Relaxed structures: AsNbO4

In AsNbO4, one As atom in 4 was replaced by Ge or Hg. All runs used one cell of 24 atoms, in which the atoms and the lattice relaxed.

AsNbO4 (P21), relaxed in HSE06:
{"group": "P2_1", "cell": {"a": 5.782, "b": 5.534, "c": 7.011, "beta": 110.32}, "sites": [["As", "2a", 0.2998, 0.8381, 0.6852], ["Nb", "2a", 0.1412, 0.0098, 0.1968], ["O", "2a", 0.043, 0.7707, 0.0111], ["O", "2a", 0.0755, 0.6123, 0.6644], ["O", "2a", 0.3005, 0.8156, 0.434], ["O", "2a", 0.4368, 0.1512, 0.1997]]}

AsNbO4 (P21), relaxed in PBEsol:
{"group": "P2_1", "cell": {"a": 5.598, "b": 5.505, "c": 6.843, "beta": 109.4}, "sites": [["As", "2a", 0.2772, 0.8447, 0.6786], ["Nb", "2a", 0.1605, 0.01, 0.1944], ["O", "2a", 0.0385, 0.616, 0.6356], ["O", "2a", 0.0511, 0.7662, 0.0031], ["O", "2a", 0.3257, 0.8111, 0.4341], ["O", "2a", 0.4584, 0.1496, 0.1796]]}

AsNbO4 (P21), relaxed in r2SCAN:
{"group": "P2_1", "cell": {"a": 5.623, "b": 5.363, "c": 6.977, "beta": 108.99}, "sites": [["As", "2a", 0.2919, 0.8542, 0.6837], ["Nb", "2a", 0.152, 0.0029, 0.1965], ["O", "2a", 0.0625, 0.6163, 0.6527], ["O", "2a", 0.0672, 0.7397, 0.0217], ["O", "2a", 0.3252, 0.8183, 0.4407], ["O", "2a", 0.4409, 0.1662, 0.1815]]}

AsNbO4 (P21), relaxed in r2SCAN+D3(BJ)-ATM:
{"group": "P2_1", "cell": {"a": 5.538, "b": 5.26, "c": 6.942, "beta": 108.65}, "sites": [["As", "2a", 0.2902, 0.8628, 0.6841], ["Nb", "2a", 0.1567, 0.9991, 0.1963], ["O", "2a", 0.0565, 0.6209, 0.6492], ["O", "2a", 0.0779, 0.724, 0.0269], ["O", "2a", 0.3353, 0.8195, 0.4441], ["O", "2a", 0.4424, 0.1713, 0.1735]]}

Ge substituting for As in AsNbO4 (P21), 1 in 4, spin-polarized, relaxed in HSE06:
24
Lattice="3.2314 -0.009 6.6714 -5.7569 5.4793 -0.1718 -5.879 -5.5977 -0.0991" pbc="T T T"
O -5.557 -1.293 -0.077
O -5.559 4.209 -0.076
O -9.599 0.662 1.146
Nb -5.486 0.026 1.155
O -3.804 0.851 1.21
Nb 0.311 0.044 1.322
As -8.391 1.753 1.876
O -7.102 0.549 2.041
As -2.581 1.872 2.014
O -1.316 0.633 2.137
O -5.132 -1.082 2.681
O -5.175 4.443 2.722
O -3.245 -3.831 3.704
O -3.225 1.695 3.651
O -7.193 -2.273 4.208
Ge -5.82 -1.171 4.304
O -1.281 -2.224 4.354
As -0.092 -0.925 4.523
Nb -2.907 2.769 5.219
O -4.594 3.578 5.167
Nb -2.88 -2.777 5.274
O -4.594 -2.013 5.278
O -2.826 1.447 6.442
O -2.759 -4.092 6.5

Ge substituting for As in AsNbO4 (P21), 1 in 4, spin-polarized, relaxed in PBEsol:
24
Lattice="3.1407 0.0138 6.5464 -5.5321 5.43 -0.1809 -5.6743 -5.5746 -0.1348" pbc="T T T"
O -5.917 1.423 -0.153
O -5.854 -4.065 -0.138
O -9.037 0.62 0.956
Nb -5.145 0.009 1.099
O -3.462 0.812 1.05
Nb 0.441 0.05 1.268
As -7.935 1.758 1.873
As -2.351 1.891 2.028
O -6.661 0.543 2.221
O -1.096 0.644 2.304
O -4.779 -1.151 2.591
O -4.804 4.362 2.643
O -3.266 -3.843 3.617
O -3.22 1.64 3.579
O -7.073 -2.251 3.871
O -1.39 -2.157 4.035
Ge -5.727 -1.109 4.11
As -0.193 -0.866 4.347
Nb -2.897 2.759 5.127
Nb -2.893 -2.729 5.152
O -4.603 -1.977 5.249
O -4.591 3.534 5.172
O -2.149 -1.291 6.374
O -2.128 4.172 6.374

Ge substituting for As in AsNbO4 (P21), 1 in 4, spin-polarized, relaxed in r2SCAN:
24
Lattice="3.1828 -0.0054 6.708 -5.5885 5.3188 -0.2096 -5.7081 -5.4355 -0.1424" pbc="T T T"
O -5.288 -1.408 -0.053
O -5.292 3.925 -0.051
O -9.226 0.72 0.953
Nb -5.252 -0.009 1.122
O -3.609 0.9 1.075
Nb 0.381 0.008 1.32
As -8.08 1.789 1.837
As -2.443 1.892 2.02
O -6.824 0.556 2.103
O -1.213 0.622 2.224
O -4.843 -1.05 2.695
O -4.867 4.327 2.737
O -3.257 -3.699 3.641
O -3.223 1.651 3.599
O -7.005 -2.186 4.085
O -1.268 -2.129 4.261
Ge -5.661 -1.051 4.266
As -0.098 -0.815 4.51
Nb -2.853 2.654 5.217
Nb -2.83 -2.72 5.259
O -4.503 3.544 5.262
O -4.502 -1.865 5.36
O -2.747 -4.122 6.42
O -2.813 1.252 6.386

Ge substituting for As in AsNbO4 (P21), 1 in 4, spin-polarized, relaxed in r2SCAN+D3(BJ)-ATM:
24
Lattice="3.1385 -0.0047 6.6875 -5.5044 5.2245 -0.2111 -5.616 -5.3327 -0.1482" pbc="T T T"
O -5.161 -1.459 -0.028
O -5.176 3.773 -0.012
O -9.042 0.733 0.884
O -3.516 0.906 1.017
Nb -5.139 -0.027 1.112
Nb 0.407 -0.01 1.315
As -7.932 1.801 1.822
As -2.391 1.903 2.013
O -6.682 0.572 2.126
O -1.16 0.641 2.247
O -4.716 -1.03 2.702
O -4.738 4.263 2.755
O -3.248 -3.628 3.598
O -3.217 1.624 3.564
O -6.931 -2.096 4.043
O -1.277 -2.054 4.213
Ge -5.58 -0.976 4.248
As -0.105 -0.752 4.496
Nb -2.812 -2.685 5.232
Nb -2.837 2.59 5.201
O -4.468 3.502 5.294
O -4.462 -1.804 5.379
O -2.812 1.155 6.335
O -2.742 -4.122 6.356
